Relaxed structures: Ni3Bi4

Films of Ni3Bi4 with (001) faces were cut to different thicknesses. Each has the bulk's composition, and bare surfaces. The in-plane lattice was held at the bulk's, and all atoms relaxed.

The (001) surface of Ni3Bi4 (C2/m), 5.5 Å film, relaxed in PBE (VASP):
7
Lattice="6.8354 0.0004 0 -1.2813 3.9839 0 0 0 16.6213" pbc="T T F"
Bi 5.303 3.903 6.528
Bi 2.261 2.925 7.107
Ni 4.532 1.458 7.617
Ni 1.667 0.536 8.311
Ni 4.356 3.599 9.004
Bi -0.208 2.131 9.514
Bi 3.586 1.153 10.093

The (001) surface of Ni3Bi4 (C2/m), 11.1 Å film, relaxed in PBE (VASP):
14
Lattice="6.8354 0.0004 0 -1.2813 3.9839 0 0 0 22.1537" pbc="T T F"
Bi 1.333 2.627 6.413
Ni 3.48 1.119 7.209
Bi 4.445 3.628 7.238
Ni 1.261 0.406 7.988
Bi 4.023 1.294 9.739
Bi 0.548 2.374 9.653
Ni 5.009 3.809 10.052
Ni 5.546 1.784 12.102
Bi 0.978 0.315 12.415
Bi 3.172 3.218 12.501
Ni 3.74 1.203 14.166
Ni 1.522 0.489 14.945
Bi 6.111 1.965 14.916
Bi 2.387 2.966 15.741

The (001) surface of Ni3Bi4 (C2/m), 16.6 Å film, relaxed in PBE (VASP):
21
Lattice="6.8354 0.0004 0 -1.2813 3.9839 0 0 0 27.6862" pbc="T T F"
Bi 1.243 2.598 6.536
Ni 3.452 1.11 6.981
Bi 4.468 3.635 7.145
Ni 1.298 0.417 8.236
Bi 3.807 1.224 9.494
Bi 0.332 2.305 9.909
Ni 4.792 3.739 9.971
Ni 5.54 1.782 12.083
Bi 3.162 3.215 12.154
Bi 0.942 0.303 12.808
Ni 3.334 1.072 13.843
Bi 5.727 1.842 14.879
Bi 2.225 2.914 15.532
Ni 1.128 0.363 15.603
Ni 0.595 2.39 17.715
Bi 5.056 3.824 17.777
Bi 2.862 0.92 18.192
Ni 5.371 1.727 19.45
Bi 0.92 2.494 20.541
Ni 3.217 1.035 20.705
Bi 4.144 3.531 21.151
